Relaxed structures: UAs2

Films of UAs2 with (100) faces were cut to different thicknesses. Each has the bulk's composition, and bare surfaces. The in-plane lattice was held at the bulk's, and all atoms relaxed.

UAs2 (P4/nmm), spin-polarized, relaxed in PBEsol:
{"group": "P4/nmm", "origin": 2, "cell": {"a": 3.909, "c": 7.918}, "sites": [["As", "2a", 0.25, 0.75, 0], ["As", "2c", 0.25, 0.25, 0.3559], ["U", "2c", 0.25, 0.25, 0.7161]]}

The (100) surface of UAs2 (P4/nmm), 3.9 Å film, spin-polarized, relaxed in PBEsol:
6
Lattice="3.9092 0 0 0 7.9185 0 0 0 14.9542" pbc="T T F"
As 0 3.438 6.246
As 1.955 7.398 6.246
U 1.955 1.98 7.477
U 0 5.939 7.477
As 0 0.52 8.709
As 1.955 4.48 8.708

The (100) surface of UAs2 (P4/nmm), 5.9 Å film, spin-polarized, relaxed in PBEsol:
9
Lattice="3.9092 0 0 0 7.9185 0 0 0 16.9084" pbc="T T F"
As 1.955 7.834 6.537
As 0 2.918 6.579
U 0 5.667 6.629
U 1.955 2.256 8.454
As 1.955 5.081 8.454
As 0 7.909 8.454
As 0 2.918 10.329
U 0 5.667 10.279
As 1.955 7.834 10.372

The (100) surface of UAs2 (P4/nmm), 7.8 Å film, spin-polarized, relaxed in PBEsol:
12
Lattice="3.9092 0 0 0 7.9185 0 0 0 18.8627" pbc="T T F"
As 0 2.981 6.44
As 1.955 7.703 6.431
U 0 5.686 6.79
U 1.955 2.19 8.221
As 0 7.899 8.534
As 1.955 5.076 8.666
As 0 2.842 10.197
As 1.955 0.019 10.329
U 0 5.729 10.642
U 1.955 2.233 12.072
As 0 0.215 12.432
As 1.955 4.937 12.423

The (100) surface of UAs2 (P4/nmm), 9.8 Å film, spin-polarized, relaxed in PBEsol:
15
Lattice="3.9092 0 0 0 7.9185 0 0 0 20.8169" pbc="T T F"
As 0 2.928 6.512
As 1.955 7.84 6.552
U 0 5.65 6.685
As 0 0.005 8.435
U 1.955 2.253 8.368
As 1.955 5.079 8.523
As 1.955 0.018 10.408
As 0 2.799 10.408
U 0 5.674 10.408
As 1.955 5.079 12.294
As 0 0.005 12.382
U 1.955 2.253 12.449
U 0 5.65 14.132
As 0 2.928 14.305
As 1.955 7.84 14.265
